HgZnS2 (Pmc21)

HgZnS2 was modelled from HgZnTe2 (Pmc21) by replacing Te by S.

How was it computed?
Structure relaxed by r2SCAN in our DFT code. Also run on that structure: the hybrid HSE06 (VASP).

Computing times, on virtual CPUs of a shared AMD EPYC server
Method | k-points | One run
r2SCAN (our DFT code) | 6×4×4 | 46 s on 1 CPU
SCAN0 (VASP) | 4×2×2 | not given
HSE06 (VASP) | 4×2×2 | not given
One run is the wall time to compute the 8-atom cell from scratch, at fixed geometry with those k-points, plus any analysis of its bands, orbitals and charges, which differs between methods.

Spin-orbit coupling is left out of the properties listed below, though the crystal holds Hg. The formation energy's elemental references include the S8 molecule. For the thermal conductivity, force constants were fitted to randomly displaced supercells, with k-meshes of their own, for the phonons' Boltzmann equation with three-phonon, four-phonon and isotope scattering. The crystal is perfect, ordered and at its 0 K volume, and conduction and scattering by electrons are left out. With r2SCAN or PBEsol, half of about 90 measured crystals came within a fifth and nine in ten within a factor of 2, not counting the softest and most anharmonic, for which no value is given. Heat that tunnels between modes is added, by Wigner's formula. A random alloy can conduct several times less than an ordered one, and tens of times less if its masses differ widely. A learned potential lacks long-range dipole forces, and is typically 10 to 25% from DFT.

Where are the atoms?
The crystal is orthorhombic (Pmc21). Its primitive cell in POSCAR format:
HgZnS2
1.0
3.9521 0 0
0 6.9534 0
0 0 6.5646
Zn S Hg
2 4 2
Direct
0.5 0.3378 0.5067
0.5 0.6622 0.0067
0 0.1808 0.6095
0 0.8192 0.1095
0.5 0.3564 0.1511
0.5 0.6436 0.6511
0 0.1729 0.998
0 0.8271 0.498

What does the calculation predict?
Property | r2SCAN | HSE06
Band gap (eV) | 0.98 | 1.64
Formation energy (eV/atom) | −0.599 | n/a
Volume per atom (Å³) | 22.55 | n/a
Mean lattice thermal conductivity at 300 K (W/(m K)) | 1.97 | n/a

In r2SCAN the gap is direct; the valence edge is mainly S p; the conduction edge is mainly Hg s, S s and Zn s. SCAN0 typically makes a semiconductor's gap 0.7 eV too wide. The hybrid SCAN0 in the program VASP disagrees on the band gap, giving 2.44 eV. Local-orbital LDA in the program CP2K disagrees on the band gap, giving 0.49 eV.

What is known of its stability?
At 0 K, r2SCAN finds no imaginary vibration at the zone centre.